Trigonal Ba3VMn2O9 from first principles

The starting structure is that of BaMnO3 (R-3m), with the Mn on one of its sites replaced by V.

Method
VASP relaxed the atoms and the lattice in PBE+U, with PBE PAW potentials (O, V_pv, Mn_pv, Ba_sv_GW), a 520 eV cutoff, Gaussian smearing of 0.05 eV, U = 3.25 eV on V d, U = 3.9 eV on Mn d and 5×5×5 k-points along the computed cell's own vectors. r2SCAN was run once at that geometry, with no U, from the same starting spins. The spins are collinear and spin–orbit coupling is left out, so no moment has an orbital part. An atom's moment is the part within a sphere round it, so the atoms' moments needn't add up to the cell's. In a test, such moments on V to Ni lay typically 0.2 to 0.4 μB from measured ordered moments. In a test, a search of spin orders like the one below ended with antiparallel spins for three in four known antiferromagnets, and with parallel ones for seven in eight ferromagnets.

Computing times, on virtual CPUs of a shared Intel Xeon server
Method | k-points | Work | Runs | Total CPU time
PBE+U (VASP) | 5×5×5 | 1 cell of 15 atoms, relaxed | 4 | 92 min
r2SCAN (VASP) | 5×5×5 | 1 cell of 15 atoms, fixed geometry | 1 | 36 min
A total includes any relaxation, mostly from another method's geometry, and further runs for band edges, spin states, other properties or references, whose cells and meshes can differ.

A machine-learned potential finds that the relaxed structure, once disturbed, distorts and gains about 6 meV per atom or more. In a metal, r2SCAN tends to overstate moments. The PBE+U formation energy is against the pure elements, each relaxed by the same method but with no U on V or Mn. It includes the fitted corrections of Wang et al. (2021) that the Materials Project uses: −0.687 eV for each O, −1.700 eV for each V and −1.668 eV for each Mn. In a test on known compounds, such values lay typically 0.05 eV per atom from measured enthalpies, and over 0.18 in one case of ten. It doesn't show whether the crystal is stable against other compounds.

Results
Property | Method and value
Net spin moment of the 15-atom cell | PBE+U gives 7.00 μB, r2SCAN gives 6.99 μB
Formation energy | PBE+U gives −2.616 eV/atom
Volume | PBE+U gives 13.84 Å³ per atom

In PBE+U the state given has parallel spins, and no gap or one of under 0.1 eV. Its spins started with sizes of 3 μB on V and 5 μB on Mn. The crystal was first relaxed from a start with parallel spins, and one other pattern of signs was then tried at that geometry. The first state is the one given. The other had antiparallel spins that cancel, and lay 284 meV per atom of Mn above it. An order that wasn't tried may lie lower. The relaxation kept the symmetry of the atoms and their starting spins. Any distortions of under 0.02 Å were then averaged out.

Structure
The crystal is trigonal, R-3m (No. 166, hexagonal axes), with a = 5.786 Å, c = 21.479 Å. These and the sites are of the conventional cell, and the computed one has 15 atoms.

Element | Site | Position | Spin moment in PBE+U (μB) | Spin moment in r2SCAN (μB)
O | 9e | 0, 1/2, 0 | −0.02 | 0.06
O | 18h | 0.1841, 0.3681, 0.1117 | −0.05 | −0.02
V | 3b | 0, 0, 1/2 | 0.07 | 0.10
Mn | 6c | 0, 0, 0.3796 | 3.58 | 3.30
Ba | 6c | 0, 0, 0.2192 | 0.00 | 0.00
Ba | 3a | 0, 0, 0 | 0.00 | 0.00